Relaxed structures: SiSn

Films of SiSn with (11-20) faces were cut to different thicknesses. Hydrogen caps every broken bond. Indices refer to the conventional cell of the ordered crystal (P3m1). On the cubic axes of the simpler crystal in which Si and Sn aren't told apart, (11-20) is of the type {110}. The in-plane lattice was held at the bulk's, and all atoms relaxed.

The (11-20) surface of SiSn (P3m1), 4.2 Å film, hydrogen-capped, relaxed in PBEsol (VASP):
24
Lattice="10.3541 0 0 0 7.345 0 0 0 17.9789" pbc="T T F"
H 8.43 4.493 6.546
H 1.026 5.289 6.558
H 4.933 6.945 6.56
H 8.175 0.521 6.744
H 1.231 1.905 6.732
H 4.764 3 6.731
Si 0.695 1.197 7.949
Sn 7.847 3.669 7.946
Si 8.715 1.24 7.953
Si 5.272 3.705 7.961
Sn 1.579 6.122 7.965
Sn 4.375 6.116 7.968
Si 5.272 0.033 10.018
Sn 1.579 2.45 10.014
Sn 4.375 2.444 10.01
Si 0.695 4.869 10.03
Si 8.715 4.912 10.025
Sn 7.847 7.341 10.033
H 8.175 4.194 11.235
H 1.231 5.578 11.247
H 4.764 6.672 11.248
H 8.43 0.82 11.433
H 1.026 1.616 11.421
H 4.933 3.273 11.419

The (11-20) surface of SiSn (P3m1), 6.4 Å film, hydrogen-capped, relaxed in PBEsol (VASP):
30
Lattice="10.3541 0 0 0 7.345 0 0 0 20.0993" pbc="T T F"
H 8.415 4.5 6.555
H 1.027 5.297 6.556
H 4.949 6.936 6.558
H 8.18 0.518 6.738
H 1.241 1.92 6.741
H 4.75 2.988 6.742
Si 8.719 1.238 7.949
Si 0.699 1.206 7.953
Si 5.26 3.694 7.973
Sn 7.837 3.664 7.953
Sn 1.583 6.128 7.966
Sn 4.382 6.116 7.971
Si 5.266 0.01 10.05
Sn 7.86 0.004 10.05
Sn 1.558 2.443 10.05
Sn 4.379 2.444 10.05
Si 0.698 4.89 10.05
Si 8.709 4.895 10.05
Si 0.699 1.206 12.147
Si 5.26 3.694 12.126
Sn 7.837 3.664 12.146
Sn 1.583 6.128 12.133
Sn 4.382 6.116 12.128
Si 8.719 1.238 12.151
H 8.18 0.518 13.361
H 1.241 1.92 13.359
H 4.75 2.988 13.357
H 8.415 4.5 13.545
H 1.027 5.297 13.544
H 4.949 6.936 13.541

The (11-20) surface of SiSn (P3m1), 8.5 Å film, hydrogen-capped, relaxed in PBEsol (VASP):
36
Lattice="10.3541 0 0 0 7.345 0 0 0 22.2198" pbc="T T F"
H 8.42 4.499 6.55
H 1.022 5.296 6.555
H 4.956 6.942 6.563
H 8.18 0.515 6.741
H 1.238 1.923 6.743
H 4.748 2.986 6.745
Sn 7.84 3.663 7.949
Si 0.698 1.206 7.955
Si 8.717 1.237 7.951
Si 5.263 3.695 7.972
Sn 1.582 6.129 7.963
Sn 4.381 6.115 7.971
Si 8.712 4.895 10.047
Si 5.257 0.005 10.059
Sn 7.853 0.003 10.056
Sn 1.562 2.443 10.057
Sn 4.386 2.448 10.057
Si 0.7 4.892 10.051
Si 0.7 1.22 12.169
Si 8.712 1.223 12.173
Si 5.257 3.677 12.161
Sn 7.853 3.675 12.164
Sn 1.562 6.116 12.163
Sn 4.386 6.121 12.162
Si 5.263 0.023 14.248
Sn 4.381 2.443 14.249
Sn 1.582 2.457 14.257
Si 0.698 4.878 14.265
Si 8.717 4.91 14.269
Sn 7.84 7.336 14.271
H 8.18 4.188 15.479
H 1.238 5.595 15.477
H 4.748 6.658 15.475
H 8.42 0.826 15.67
H 1.022 1.623 15.665
H 4.956 3.269 15.656
